Relaxed structures: Ga2AlPSb2

In Ga2AlPSb2, one Sb atom in 10 was replaced by Se or Sn. All runs used one cell of 30 atoms, in which the atoms and the lattice relaxed.

Ga2AlPSb2 (I-4m2), relaxed in r2SCAN+SOC:
{"group": "I-4m2", "cell": {"a": 4.181, "c": 17.832}, "sites": [["Al", "2a", 0, 0, 0], ["Ga", "4e", 0, 0, 0.3217], ["P", "2d", 0, 0.5, 0.75], ["Sb", "4f", 0, 0.5, 0.0897]]}

Se substituting for Sb in Ga2AlPSb2 (I-4m2), 1 in 10, relaxed in r2SCAN:
30
Lattice="-8.3972 4.1722 0 -4.1957 -8.3387 0 6.2965 2.0833 8.846" pbc="T T T"
Al -4.2 -4.106 0.014
Al -8.393 -0.06 0.014
Al 0 0 0.009
Sb -10.488 -4.205 1.579
Sb -6.317 -4.184 1.574
Sb -2.098 -4.169 1.587
Sb -6.276 0.018 1.574
Sb -2.105 0.039 1.579
Ga -2.079 -6.265 3.153
Ga -6.296 -2.083 3.166
Ga -2.116 -2.073 3.153
Ga -6.309 2.072 3.202
Ga -2.088 2.1 3.202
P -8.409 -2.078 4.427
P -4.184 -2.089 4.427
P -0.038 -2.073 4.43
P -4.199 2.086 4.428
P 0.038 2.073 4.43
Ga -4.213 -4.177 5.662
Ga 0.017 -4.162 5.662
Ga -4.223 0.005 5.677
Ga 0 0 5.694
Ga -4.174 4.167 5.677
Sb -2.116 -0.072 7.25
Sb 2.116 0.072 7.25
Se -2.098 -4.169 7.259
Sb 2.076 -4.14 7.281
Sb -2.076 4.14 7.281
Al -2.106 -2.193 8.813
Al 2.106 2.193 8.813

Se substituting for Sb in Ga2AlPSb2 (I-4m2), 1 in 10, relaxed in PBEsol:
30
Lattice="-8.3674 4.1575 0 -4.1809 -8.3095 0 6.2741 2.076 8.8165" pbc="T T T"
Al -4.186 -4.085 0.017
Al -8.363 -0.067 0.017
Al 0 0 0.007
Sb -10.451 -4.195 1.578
Sb -6.296 -4.17 1.573
Sb -2.09 -4.155 1.587
Sb -6.252 0.018 1.573
Sb -2.097 0.043 1.578
Ga -2.069 -6.246 3.145
Ga -2.112 -2.063 3.145
Ga -6.274 -2.076 3.16
Ga -6.29 2.063 3.2
Ga -2.077 2.095 3.2
P -8.376 -2.071 4.412
P -4.172 -2.081 4.412
P -0.04 -2.064 4.415
P -4.184 2.079 4.412
P 0.04 2.064 4.415
Ga -4.191 -4.164 5.643
Ga 0.01 -4.146 5.643
Ga -4.212 0.006 5.653
Ga 0 0 5.673
Ga -4.155 4.152 5.653
Se -2.09 -4.155 7.215
Sb -2.112 -0.076 7.221
Sb 2.112 0.076 7.221
Sb 2.067 -4.121 7.255
Sb -2.067 4.121 7.255
Al -2.1 -2.192 8.781
Al 2.1 2.192 8.781

Se substituting for Sb in Ga2AlPSb2 (I-4m2), 1 in 10, relaxed in r2SCAN+SOC:
30
Lattice="-8.3961 4.1717 0 -4.1952 -8.3378 0 6.2957 2.0831 8.8459" pbc="T T T"
Al -4.2 -4.106 0.014
Al -8.392 -0.06 0.014
Al 0 0 0.009
Sb -10.487 -4.205 1.579
Sb -6.316 -4.184 1.574
Sb -2.098 -4.169 1.586
Sb -6.276 0.018 1.574
Sb -2.105 0.038 1.579
Ga -2.079 -6.265 3.153
Ga -6.296 -2.083 3.166
Ga -2.116 -2.073 3.153
Ga -6.308 2.072 3.202
Ga -2.088 2.1 3.202
P -8.408 -2.078 4.427
P -4.184 -2.088 4.427
P -0.037 -2.073 4.43
P -4.198 2.086 4.428
P 0.037 2.073 4.43
Ga -4.212 -4.177 5.662
Ga 0.017 -4.161 5.662
Ga -4.222 0.005 5.677
Ga 0 0 5.694
Ga -4.174 4.166 5.677
Se -2.098 -4.169 7.259
Sb 2.076 -4.14 7.281
Sb -2.116 -0.072 7.25
Sb 2.116 0.072 7.25
Sb -2.076 4.14 7.281
Al -2.106 -2.192 8.814
Al 2.106 2.192 8.814

Sn substituting for Sb in Ga2AlPSb2 (I-4m2), 1 in 10, relaxed in r2SCAN:
30
Lattice="-8.3525 4.1475 0 -4.1888 -8.32 0 6.2706 2.0862 8.9882" pbc="T T T"
Al -8.351 -4.184 0.018
Al -4.185 -4.172 0.001
Al -8.356 -0.001 0.001
Al -4.191 0.012 0.018
Sb -10.449 -4.16 1.602
Sb -6.266 -4.157 1.617
Sb -2.094 -4.16 1.608
Sb -6.275 -0.015 1.617
Sb -2.092 -0.012 1.602
Ga -2.104 -6.24 3.22
Ga -6.271 -2.086 3.229
Ga -2.085 -2.08 3.22
Ga -6.264 2.08 3.205
Ga -2.088 2.067 3.205
P -8.359 -2.093 4.49
P -4.182 -2.08 4.49
P 0.012 -2.077 4.486
P -4.176 2.074 4.491
P -0.012 2.077 4.486
Ga -4.137 -4.169 5.794
Ga -0.052 -4.151 5.794
Ga -4.171 -0.009 5.782
Ga 0 0 5.772
Ga -4.181 4.156 5.782
Sn -2.094 -4.16 7.374
Sb 2.08 -4.156 7.353
Sb -2.082 -0.007 7.375
Sb 2.082 0.007 7.375
Sb -2.08 4.156 7.353
Al -6.271 -2.086 8.982

Sn substituting for Sb in Ga2AlPSb2 (I-4m2), 1 in 10, relaxed in PBEsol:
30
Lattice="-8.2929 4.1409 0 -4.1529 -8.2947 0 6.2229 2.0769 8.9794" pbc="T T T"
Al -8.289 -4.162 0.01
Al -4.153 -4.165 0
Al -8.293 0.011 0
Al -4.157 0.009 0.01
Sb -10.369 -4.14 1.609
Sb -6.22 -4.142 1.623
Sb -2.076 -4.147 1.614
Sb -6.226 -0.012 1.623
Sb -2.077 -0.014 1.609
Ga -2.086 -6.222 3.219
Ga -6.223 -2.077 3.225
Ga -2.067 -2.073 3.219
Ga -6.217 2.079 3.203
Ga -2.076 2.062 3.203
P -8.297 -2.084 4.487
P -4.149 -2.07 4.487
P 0.013 -2.073 4.484
P -4.146 2.07 4.489
P -0.013 2.073 4.484
Ga -4.096 -4.151 5.769
Ga -0.057 -4.144 5.769
Ga -4.143 -0.005 5.77
Ga 0 0 5.761
Ga -4.15 4.146 5.77
Sb 2.055 -4.15 7.346
Sb -2.055 4.15 7.346
Sn -2.076 -4.147 7.38
Sb -2.069 0.002 7.372
Sb 2.069 -0.002 7.372
Al -6.223 -2.077 8.972

Sn substituting for Sb in Ga2AlPSb2 (I-4m2), 1 in 10, relaxed in r2SCAN+SOC:
30
Lattice="-8.3695 4.1424 0 -4.194 -8.3031 0 6.2818 2.0804 8.9782" pbc="T T T"
Al -8.367 -4.179 0.022
Al -4.189 -4.16 0.001
Al -8.374 0 0.001
Al -4.196 0.019 0.022
Sb -2.097 -4.152 1.604
Sb -10.468 -4.149 1.598
Sb -6.276 -4.147 1.608
Sb -6.288 -0.014 1.608
Sb -2.095 -0.011 1.598
Ga -2.105 -6.227 3.223
Ga -6.282 -2.08 3.227
Ga -2.089 -2.076 3.223
Ga -6.279 2.077 3.205
Ga -2.091 2.065 3.205
P -8.372 -2.085 4.485
P -4.192 -2.076 4.485
P 0.014 -2.074 4.482
P -4.185 2.071 4.484
P -0.014 2.074 4.482
Ga -4.146 -4.159 5.795
Ga -0.048 -4.144 5.795
Ga -4.178 -0.008 5.775
Ga 0 0 5.764
Ga -4.192 4.15 5.775
Sb 2.091 -4.149 7.342
Sb -2.091 4.149 7.342
Sn -2.097 -4.152 7.355
Sb -2.085 -0.013 7.363
Sb 2.085 0.013 7.363
Al -6.282 -2.08 8.975
